Relaxed structures: BN

A uniaxial stress strained BN along [001]. Positive strain is tensile. The atoms and the rest of the lattice relaxed, so that the only stress is the imposed one.

BN (F-43m), -1% uniaxial strain along [001], relaxed in r2SCAN (our DFT code):
{"group": "I-4m2", "cell": {"a": 2.557, "c": 3.574}, "sites": [["B", "2a", 0, 0, 0], ["N", "2d", 0, 0.5, 0.75]]}

BN (F-43m), -1% uniaxial strain along [001], relaxed in PBEsol (VASP):
{"group": "I-4m2", "cell": {"a": 2.556, "c": 3.572}, "sites": [["B", "2a", 0, 0, 0], ["N", "2d", 0, 0.5, 0.75]]}

BN (F-43m), -1% uniaxial strain along [001], relaxed in r2SCAN+D3(BJ) (our DFT code):
{"group": "I-4m2", "cell": {"a": 2.551, "c": 3.565}, "sites": [["B", "2a", 0, 0, 0], ["N", "2d", 0, 0.5, 0.75]]}

BN (F-43m), -1% uniaxial strain along [001], relaxed in LDA (CP2K):
{"group": "I-4m2", "cell": {"a": 2.538, "c": 3.547}, "sites": [["B", "2a", 0, 0, 0], ["N", "2d", 0, 0.5, 0.75]]}

BN (F-43m), +1% uniaxial strain along [001], relaxed in r2SCAN (our DFT code):
{"group": "I-4m2", "cell": {"a": 2.548, "c": 3.646}, "sites": [["B", "2a", 0, 0, 0], ["N", "2c", 0, 0.5, 0.25]]}

BN (F-43m), +1% uniaxial strain along [001], relaxed in PBEsol (VASP):
{"group": "I-4m2", "cell": {"a": 2.546, "c": 3.644}, "sites": [["B", "2a", 0, 0, 0], ["N", "2c", 0, 0.5, 0.25]]}

BN (F-43m), +1% uniaxial strain along [001], relaxed in r2SCAN+D3(BJ) (our DFT code):
{"group": "I-4m2", "cell": {"a": 2.542, "c": 3.637}, "sites": [["B", "2a", 0, 0, 0], ["N", "2c", 0, 0.5, 0.25]]}

BN (F-43m), +1% uniaxial strain along [001], relaxed in LDA (CP2K):
{"group": "I-4m2", "cell": {"a": 2.529, "c": 3.619}, "sites": [["B", "2a", 0, 0, 0], ["N", "2c", 0, 0.5, 0.25]]}

BN (F-43m), +2% uniaxial strain along [001], relaxed in r2SCAN (our DFT code):
{"group": "I-4m2", "cell": {"a": 2.544, "c": 3.682}, "sites": [["B", "2a", 0, 0, 0], ["N", "2c", 0, 0.5, 0.25]]}

BN (F-43m), +2% uniaxial strain along [001], relaxed in PBEsol (VASP):
{"group": "I-4m2", "cell": {"a": 2.542, "c": 3.68}, "sites": [["B", "2a", 0, 0, 0], ["N", "2c", 0, 0.5, 0.25]]}

BN (F-43m), +2% uniaxial strain along [001], relaxed in r2SCAN+D3(BJ) (our DFT code):
{"group": "I-4m2", "cell": {"a": 2.538, "c": 3.673}, "sites": [["B", "2a", 0, 0, 0], ["N", "2c", 0, 0.5, 0.25]]}

BN (F-43m), +2% uniaxial strain along [001], relaxed in LDA (CP2K):
{"group": "I-4m2", "cell": {"a": 2.525, "c": 3.655}, "sites": [["B", "2a", 0, 0, 0], ["N", "2c", 0, 0.5, 0.25]]}

BN (F-43m), +2% uniaxial strain along [001], other dimensions held, relaxed in r2SCAN (our DFT code):
{"group": "I-4m2", "cell": {"a": 2.552, "c": 3.682}, "sites": [["B", "2a", 0, 0, 0], ["N", "2c", 0, 0.5, 0.25]]}

BN (F-43m), +2% uniaxial strain along [001], other dimensions held, relaxed in PBEsol (VASP):
{"group": "I-4m2", "cell": {"a": 2.551, "c": 3.68}, "sites": [["B", "2a", 0, 0, 0], ["N", "2c", 0, 0.5, 0.25]]}

BN (F-43m), +2% uniaxial strain along [001], other dimensions held, relaxed in r2SCAN+D3(BJ) (our DFT code):
{"group": "I-4m2", "cell": {"a": 2.546, "c": 3.673}, "sites": [["B", "2a", 0, 0, 0], ["N", "2c", 0, 0.5, 0.25]]}

BN (F-43m), +2% uniaxial strain along [001], other dimensions held, relaxed in LDA (CP2K):
{"group": "I-4m2", "cell": {"a": 2.534, "c": 3.655}, "sites": [["B", "2a", 0, 0, 0], ["N", "2c", 0, 0.5, 0.25]]}
